Relaxed structures: Ge2SiN4

The amount of In in Ge2SiN4 was varied, by putting it in place of one Ge atom in cells of 28 and 14 atoms. In each cell the atoms and the lattice relaxed.

In substituting for Ge in Ge2SiN4 (I-42d), 12.5% In, spin-polarized, relaxed in PBEsol (Quantum ESPRESSO):
28
Lattice="-0.023 0 -6.6438 -6.7867 0 -0.0235 0 6.8606 0" pbc="T T T"
N -4.816 0.135 -6.043
N -1.976 6.741 -5.971
Ge -5.814 1.676 -5.83
N -1.983 3.705 -5.823
Ge -0.939 5.198 -5.829
N -4.813 3.25 -5.691
Si -3.445 6.821 -4.992
N -6.773 1.361 -4.33
N -6.645 5.358 -4.324
In -1.711 2.487 -4.158
Ge -5.104 4.296 -4.17
N -3.436 1.361 -4.01
N -3.564 5.358 -4.016
Si -6.764 6.821 -3.348
N -5.396 3.25 -2.649
Ge -4.395 1.676 -2.51
N -1.439 3.705 -2.493
Ge -2.483 5.198 -2.487
N -5.393 0.135 -2.298
N -1.446 6.741 -2.346
Si -0.012 3.473 -1.576
N -3.243 1.996 -1.053
N -3.607 4.902 -1.062
Ge -1.7 0.958 -0.836
Ge -5.093 5.933 -0.848
N -0.157 1.996 -0.62
N -6.579 4.902 -0.634
Si -3.387 3.473 -0.096

In substituting for Ge in Ge2SiN4 (I-42d), 25% In, spin-polarized, relaxed in PBEsol (Quantum ESPRESSO):
14
Lattice="-3.4131 -3.4897 3.3255 3.4551 3.4897 3.3683 -3.4551 3.4897 -3.3683" pbc="T T T"
N -3.273 1.994 -1.046
Ge -1.722 0.92 -0.847
Si -3.402 3.493 -0.095
N -2.008 -0.152 0.685
N -4.816 0.266 0.724
Ge -0.995 5.248 0.829
N -2.041 3.756 0.907
Si -3.456 0.003 1.726
N -0.028 1.39 2.276
In -1.701 2.519 2.499
N -3.584 -1.496 2.677
N -3.375 1.39 2.722
Ge -2.408 -1.732 4.17
N -1.394 -0.152 4.314
